Relaxed structures: Ir2P

One point defect at a time was put into Ir2P: Ir vacancy; P interstitial; O interstitial. The perfect cell has 24 atoms. Its lattice was held, and the atoms relaxed.

A neutral Ir vacancy in Ir2P (Fm-3m), 24-atom cell, relaxed in r2SCAN (VASP):
{"group": "F-43m", "cell": {"a": 11.114}, "sites": [["Ir", "4b", 0, 0, 0.5], ["Ir", "4c", 0.25, 0.25, 0.25], ["Ir", "4d", 0.25, 0.25, 0.75], ["Ir", "24f", 0, 0, 0.245], ["Ir", "24g", 0.0011, 0.25, 0.75], ["P", "16e", 0.1253, 0.1253, 0.6253], ["P", "16e", 0.1254, 0.1254, 0.1254]]}

A neutral Ir vacancy in Ir2P (Fm-3m), 24-atom cell, relaxed in PBE (VASP):
{"group": "F-43m", "cell": {"a": 11.18}, "sites": [["Ir", "4b", 0, 0, 0.5], ["Ir", "4c", 0.25, 0.25, 0.25], ["Ir", "4d", 0.25, 0.25, 0.75], ["Ir", "24f", 0, 0, 0.245], ["Ir", "24g", 0.0012, 0.25, 0.75], ["P", "16e", 0.1252, 0.1252, 0.6252], ["P", "16e", 0.1253, 0.1253, 0.1253]]}

A neutral P interstitial in Ir2P (Fm-3m), 24-atom cell, relaxed in r2SCAN (VASP):
{"group": "Fm-3m", "cell": {"a": 11.114}, "sites": [["Ir", "32f", 0.1252, 0.1252, 0.3748], ["Ir", "32f", 0.126, 0.126, 0.126], ["P", "4b", 0, 0, 0.5], ["P", "8c", 0.25, 0.25, 0.25], ["P", "24e", 0, 0, 0.2399]]}

A neutral P interstitial in Ir2P (Fm-3m), 24-atom cell, relaxed in PBE (VASP):
{"group": "Fm-3m", "cell": {"a": 11.18}, "sites": [["Ir", "32f", 0.1256, 0.1256, 0.3744], ["Ir", "32f", 0.1259, 0.1259, 0.1259], ["P", "4b", 0, 0, 0.5], ["P", "8c", 0.25, 0.25, 0.25], ["P", "24e", 0, 0, 0.2407]]}

A neutral O interstitial in Ir2P (Fm-3m), 24-atom cell, relaxed in r2SCAN (VASP):
{"group": "Fm-3m", "cell": {"a": 11.114}, "sites": [["Ir", "32f", 0.1247, 0.1247, 0.1247], ["Ir", "32f", 0.1261, 0.1261, 0.3739], ["O", "4b", 0, 0, 0.5], ["P", "8c", 0.25, 0.25, 0.25], ["P", "24e", 0, 0, 0.2453]]}

A neutral O interstitial in Ir2P (Fm-3m), 24-atom cell, relaxed in PBE (VASP):
{"group": "Fm-3m", "cell": {"a": 11.18}, "sites": [["Ir", "32f", 0.1247, 0.1247, 0.1247], ["Ir", "32f", 0.1262, 0.1262, 0.3738], ["O", "4b", 0, 0, 0.5], ["P", "8c", 0.25, 0.25, 0.25], ["P", "24e", 0, 0, 0.2456]]}
